Relaxed structures: SnGe11

One point defect at a time was put into SnGe11: Ge vacancy (site 9 of 11); Ge vacancy (site 11 of 11); O interstitial. The perfect cell has 24 atoms. Its lattice was held, and the atoms relaxed.

A neutral Ge vacancy (site 9 of 11) in SnGe11 (Pm), 24-atom cell, relaxed in r2SCAN:
23
Lattice="0 -8.1381 0 -7.0507 4.069 0.0005 0.0006 4.069 -9.967" pbc="T T T"
Ge -6.927 0.026 -9.935
Ge -3.408 2.035 -9.903
Ge -6.927 4.043 -9.935
Ge -1.081 -2.035 -9.095
Ge -4.571 -0.028 -9.122
Ge -1.007 2.035 -9.118
Ge -4.571 4.097 -9.122
Ge -1.145 -2.035 -6.619
Ge -4.566 -0.178 -6.645
Ge -4.566 4.247 -6.645
Sn -0.677 2.035 -6.398
Sn -5.74 2.035 -5.776
Ge -2.269 -4.013 -5.75
Ge -2.269 -0.056 -5.75
Ge -5.891 -2.035 -3.447
Ge -2.301 -4.019 -3.269
Ge -2.301 -0.05 -3.269
Ge -5.805 2.035 -3.154
Ge -3.556 -2.035 -2.473
Ge -6.995 -0.022 -2.462
Ge -3.423 2.035 -2.483
Ge -6.995 4.091 -2.462
Ge -3.392 -6.104 -0.024

A neutral Ge vacancy (site 9 of 11) in SnGe11 (Pm), 24-atom cell, relaxed in PBEsol:
23
Lattice="0 -8.1491 0 -7.0574 4.0745 0.001 0.0014 4.0745 -9.9408" pbc="T T T"
Ge -6.928 0.024 -9.914
Ge -6.928 4.05 -9.914
Ge -3.426 2.037 -9.834
Ge -1.081 -2.037 -9.065
Ge -4.582 -0.043 -9.051
Ge -1.008 2.037 -9.079
Ge -4.582 4.117 -9.051
Ge -1.118 -2.037 -6.58
Ge -4.654 -0.37 -6.561
Ge -4.654 4.445 -6.561
Sn -0.563 2.037 -6.336
Ge -2.285 -4.037 -5.772
Ge -2.285 -0.038 -5.772
Sn -5.661 2.037 -5.831
Ge -5.897 -2.037 -3.499
Ge -2.302 -4.017 -3.283
Ge -2.302 -0.058 -3.283
Ge -5.808 2.037 -3.195
Ge -3.572 -2.037 -2.452
Ge -6.997 -0.018 -2.475
Ge -3.421 2.037 -2.489
Ge -6.997 4.093 -2.475
Ge -3.408 -6.112 -0.027

A neutral Ge vacancy (site 11 of 11) in SnGe11 (Pm), 24-atom cell, relaxed in r2SCAN:
23
Lattice="0 -8.1381 0 -7.0507 4.069 0.0005 0.0006 4.069 -9.967" pbc="T T T"
Ge -0.05 -4.043 -9.891
Ge -0.05 -0.026 -9.891
Ge -3.553 2.035 -9.949
Ge -1.341 -2.035 -9.221
Ge -4.697 -0.049 -9.241
Ge -4.697 4.118 -9.241
Ge -1.219 2.035 -9.127
Ge -4.587 -0.01 -6.761
Ge -4.587 4.08 -6.761
Ge -1.245 -2.035 -6.709
Ge -1.259 2.035 -6.661
Ge -2.343 -4.059 -5.806
Sn -5.863 -2.035 -5.795
Ge -2.343 -0.01 -5.806
Sn -5.82 2.035 -5.731
Ge -2.295 -3.97 -3.316
Ge -2.295 -0.099 -3.316
Ge -5.905 -2.035 -3.172
Ge -5.686 2.035 -3.019
Ge -3.551 -2.035 -2.43
Ge -7.041 0.029 -2.386
Ge -7.041 4.04 -2.386
Ge -3.625 2.035 -0.419

A neutral Ge vacancy (site 11 of 11) in SnGe11 (Pm), 24-atom cell, relaxed in PBEsol:
23
Lattice="0 -8.1491 0 -7.0574 4.0745 0.001 0.0014 4.0745 -9.9408" pbc="T T T"
Ge -0.05 -4.045 -9.888
Ge -0.05 -0.03 -9.888
Ge -4.697 -0.049 -9.251
Ge -4.697 4.124 -9.251
Ge -1.354 -2.037 -9.192
Ge -1.215 2.037 -9.119
Ge -4.574 -0.019 -6.767
Ge -4.574 4.093 -6.767
Ge -1.268 -2.037 -6.652
Ge -1.267 2.037 -6.657
Sn -5.877 -2.037 -5.75
Ge -2.351 -4.086 -5.737
Ge -2.351 0.011 -5.737
Sn -5.824 2.037 -5.694
Ge -2.383 -4.164 -3.22
Ge -2.383 0.089 -3.22
Ge -5.884 -2.037 -3.116
Ge -5.579 2.037 -2.957
Ge -3.494 -2.037 -2.477
Ge -7.056 0.044 -2.42
Ge -7.056 4.03 -2.42
Ge -3.626 2.037 -0.524
Ge -3.551 -2.037 -0.023

A neutral O interstitial in SnGe11 (Pm), 24-atom cell, relaxed in r2SCAN:
25
Lattice="0 -8.1381 0 -7.0507 4.069 0.0005 0.0006 4.069 -9.967" pbc="T T T"
Ge -3.549 2.044 -9.964
Ge -0.069 -4.054 -9.882
Ge -0.149 -0.001 -9.938
Ge -4.814 4.073 -9.262
Ge -4.739 0.016 -9.157
Ge -1.279 -2.037 -9.092
Ge -1.249 2.054 -9.079
Ge -4.898 4.088 -6.841
Ge -4.68 0.017 -6.699
Ge -1.407 -2.047 -6.64
Ge -1.38 2.091 -6.627
Ge -2.671 -4.05 -5.986
Ge -2.425 0.028 -5.803
Sn -6.011 2.014 -5.766
Sn -5.991 -1.979 -5.734
O -0.912 -4.369 -3.617
Ge -2.663 -4.093 -3.551
Ge -2.32 0.055 -3.316
Ge -5.668 -2.093 -3.123
Ge -5.851 2.094 -3.143
Ge -3.532 2.053 -2.455
Ge -3.347 -2.034 -2.44
Ge -6.719 -0.038 -2.366
Ge -7.043 4.12 -2.376
Ge -3.586 2.046 -0.008

A neutral O interstitial in SnGe11 (Pm), 24-atom cell, relaxed in PBEsol:
25
Lattice="0 -8.1491 0 -7.0574 4.0745 0.001 0.0014 4.0745 -9.9408" pbc="T T T"
Ge -0.072 -4.059 -9.851
Ge -0.169 -0.002 -9.917
Ge -3.553 2.05 -9.929
Ge -4.835 4.078 -9.254
Ge -1.286 -2.044 -9.065
Ge -4.747 0.018 -9.137
Ge -1.251 2.059 -9.049
Ge -4.927 4.096 -6.83
Ge -4.681 0.019 -6.68
Ge -1.415 -2.05 -6.616
Ge -1.38 2.103 -6.599
Ge -2.691 -4.053 -5.977
Ge -2.424 0.033 -5.786
Sn -5.998 -1.975 -5.706
Sn -6.025 2.012 -5.747
O -0.894 -4.416 -3.647
Ge -2.654 -4.102 -3.543
Ge -2.311 0.066 -3.305
Ge -5.643 -2.099 -3.105
Ge -5.859 2.104 -3.131
Ge -3.313 -2.033 -2.427
Ge -6.722 -0.042 -2.367
Ge -3.535 2.056 -2.445
Ge -7.042 4.136 -2.369
Ge -3.596 2.047 -0.001
